Crystal record: Mg3PbSe4 (I-42m)

Mg3PbSe4 was modelled from Mg3SnSe4 (I-42m) by replacing Sn by Pb.

The geometry is from r2SCAN (our DFT code, 500 eV cutoff) under symmetry constraints. Single-point runs followed with the hybrid HSE06 (VASP). Values from PBEsol (our DFT code) and the machine-learned potential PET-OMAD-S follow a separate relaxation.

Computing times, on virtual CPUs of a shared AMD EPYC server
Method | k-points | One run
r2SCAN (our DFT code) | 5×5×5 | 50 s on 1 CPU
PBEsol (our DFT code) | 5×5×5 | 38 s on 1 CPU
rMS-RPBEl (VASP) | 5×5×5 | not given
r2SCAN+D3(BJ) (GPAW) | 5×5×5 | not given
HSE06 (VASP) | 3×3×3 | not given
HISS (our DFT code) | 3×3×3 | 83 s on 1 CPU
PET-OMAD-S | n/a | under 1 s on 1 CPU
One run is the wall time to compute the 8-atom cell from scratch, at fixed geometry with those k-points, plus any analysis of its bands, orbitals and charges, which differs between methods.

Spin-orbit coupling is left out of the properties listed below, though the crystal holds Pb.

Band gap (eV): r2SCAN gives 1.90, HSE06 gives 2.23, PBEsol gives 1.50
Formation energy (eV/atom): r2SCAN gives −1.178, PBEsol gives −0.951, PET-OMAD-S gives −0.953
Volume per atom (Å³): r2SCAN gives 29.24, PBEsol gives 28.94, PET-OMAD-S gives 28.97
Mean static permittivity: r2SCAN gives 8.4, PBEsol gives 9.0
Bulk modulus (GPa): PBEsol gives 43, PET-OMAD-S gives 40
Harmonic-mean hole mass (m_e): r2SCAN gives 0.95, PBEsol gives 0.79
Long-wavelength refractive index: r2SCAN gives 2.27, PBEsol gives 2.41

In r2SCAN the gap is indirect; the valence edge is mainly Se p. In VASP, PBEsol gives a harmonic-mean hole mass of 0.94 m_e (while in our DFT code it gives 0.79 m_e).

At 0 K, r2SCAN finds no imaginary vibration at the zone centre.

The crystal is tetragonal (I-42m). Its primitive cell in extended XYZ format, in Å:
8
Lattice="-3.104 3.104 6.0692 3.104 -3.104 6.0692 3.104 3.104 -6.0692" pbc="T T T"
Mg 0 0 0
Mg 3.104 0 3.035
Mg 0 3.104 3.035
Se -1.714 1.714 7.731
Se 1.714 1.714 4.407
Se 1.714 -1.714 7.731
Se 1.389 1.389 -1.662
Pb 0 0 6.069

Mg has 4 Se at 2.57 to 2.60 Å; Pb has 4 Se at 2.94 Å.